Relaxed structures: CaSn2Te3

In CaSn2Te3, every Te atom was replaced by S or Se. Each began in the structure of CaSn2Te3, and the atoms and the lattice relaxed within its symmetry.

CaSn2Te3 (P-3m1), relaxed in r2SCAN (VASP):
{"group": "P-3m1", "cell": {"a": 4.521, "c": 11.136}, "sites": [["Ca", "1a", 0, 0, 0], ["Sn", "2d", "1/3", "2/3", 0.3353], ["Te", "1b", 0, 0, 0.5], ["Te", "2d", "1/3", "2/3", 0.8332]]}

CaSn2Te3 (P-3m1), relaxed in rSCAN (VASP):
{"group": "P-3m1", "cell": {"a": 4.526, "c": 11.148}, "sites": [["Ca", "1a", 0, 0, 0], ["Sn", "2d", "1/3", "2/3", 0.335], ["Te", "1b", 0, 0, 0.5], ["Te", "2d", "1/3", "2/3", 0.8335]]}

CaSn2S3 (P-3m1), relaxed in r2SCAN (VASP):
{"group": "P-3m1", "cell": {"a": 4.095, "c": 10.109}, "sites": [["Ca", "1a", 0, 0, 0], ["S", "1b", 0, 0, 0.5], ["S", "2d", "1/3", "2/3", 0.8404], ["Sn", "2d", "1/3", "2/3", 0.3323]]}

CaSn2S3 (P-3m1), relaxed in PBEsol (GPAW):
{"group": "P-3m1", "cell": {"a": 4.047, "c": 9.997}, "sites": [["Ca", "1a", 0, 0, 0], ["S", "1b", 0, 0, 0.5], ["S", "2d", "1/3", "2/3", 0.8401], ["Sn", "2d", "1/3", "2/3", 0.3324]]}

CaSn2Se3 (P-3m1), relaxed in rSCAN (VASP):
{"group": "P-3m1", "cell": {"a": 4.252, "c": 10.477}, "sites": [["Ca", "1a", 0, 0, 0], ["Se", "1b", 0, 0, 0.5], ["Se", "2d", "1/3", "2/3", 0.8387], ["Sn", "2d", "1/3", "2/3", 0.3331]]}
